Relaxed structures: B2NAs

In B2NAs, every As atom was replaced by P or Sb. Each began in the structure of B2NAs, and the atoms and the lattice relaxed within its symmetry.

B2NSb (P-6m2), unstable to distortion according to a learned potential, relaxed in rev-vdW-DF2 (VASP):
{"group": "P-6m2", "cell": {"a": 3.361, "c": 6.29}, "sites": [["B", "1e", "2/3", "1/3", 0], ["B", "1f", "2/3", "1/3", 0.5], ["N", "1b", 0, 0, 0.5], ["Sb", "1c", "1/3", "2/3", 0]]}

B2NP (P-6m2), held on the lattice of B2NAs, relaxed in rev-vdW-DF2 (VASP):
{"group": "P-6m2", "cell": {"a": 3.055, "c": 6.643}, "sites": [["B", "1e", "2/3", "1/3", 0], ["B", "1f", "2/3", "1/3", 0.5], ["N", "1b", 0, 0, 0.5], ["P", "1c", "1/3", "2/3", 0]]}
